Crystal record: NaInGeS4 (I-4)

This crystal was built from AgInGeS4 (I-4) by replacing Ag by Na.

How was it computed?
The geometry is from HSE06 (VASP, 500 eV cutoff) under symmetry constraints. Values from r2SCAN (VASP) and the machine-learned potential MACE-MPA-0+D3(BJ) follow a separate relaxation.

Computing times, on virtual CPUs of a shared Intel Xeon server
Method | k-points | One run
HSE06 (VASP) | 3×3×3 | not given
r2SCAN (VASP) | 6×6×6 | not given
r2SCAN+D3(BJ) (GPAW) | 6×6×6 | 4.9 min on 2 CPUs
TASK (GPAW) | 6×6×6 | 2.3 min on 2 CPUs
B1WC (VASP) | 3×3×3 | not given
MACE-MPA-0+D3(BJ) | n/a | under 1 s on 1 CPU
One run is the wall time to compute the 7-atom cell from scratch, at fixed geometry with those k-points, plus any analysis of its bands, orbitals and charges, which differs between methods. Semilocal runs correct the energies, forces and stresses of HSE06 (VASP) for a coarse k-mesh, and a single run's time leaves them out.

The formation energy's elemental references include the S8 molecule. The HSE06 k-mesh is coarse, which can put its gap about 0.05 eV off.

Where are the atoms?
The crystal is tetragonal (I-4). Its primitive cell in POSCAR format:
NaInGeS4
1.0
-3.1785 3.1785 4.6778
3.1785 -3.1785 4.6778
3.1785 3.1785 -4.6778
S Ge Na In
4 1 1 1
Direct
0.1626 0.6254 0.0663
0.3746 0.441 0.5373
0.559 0.0963 0.9337
0.9037 0.8374 0.4627
0.25 0.75 0.5
0 0 0
0.5 0.5 0

Na has 4 S at 2.76 Å; In has 4 S at 2.47 Å; Ge has 4 S at 2.21 Å.

What does the calculation predict?
Property | HSE06 | r2SCAN | MACE-MPA-0+D3(BJ)
Band gap (eV) | 3.69 | 3.04 | n/a
Formation energy (eV/atom) | −0.735 | −0.804 | −0.724
Volume per atom (Å³) | 27.01 | 26.63 | 25.76
Bulk modulus (GPa) | n/a | n/a | 24
Harmonic-mean electron mass (m_e) | n/a | 0.402 | n/a
Harmonic-mean hole mass (m_e) | n/a | 0.96 | n/a

In HSE06 the gap is direct; the valence edge is mainly S p. TASK in the program GPAW disagrees on the harmonic-mean electron mass, giving 0.815 m_e.

What is known of its stability?
At 0 K, MACE-MPA-0+D3(BJ) finds a vibration that is very soft or unstable.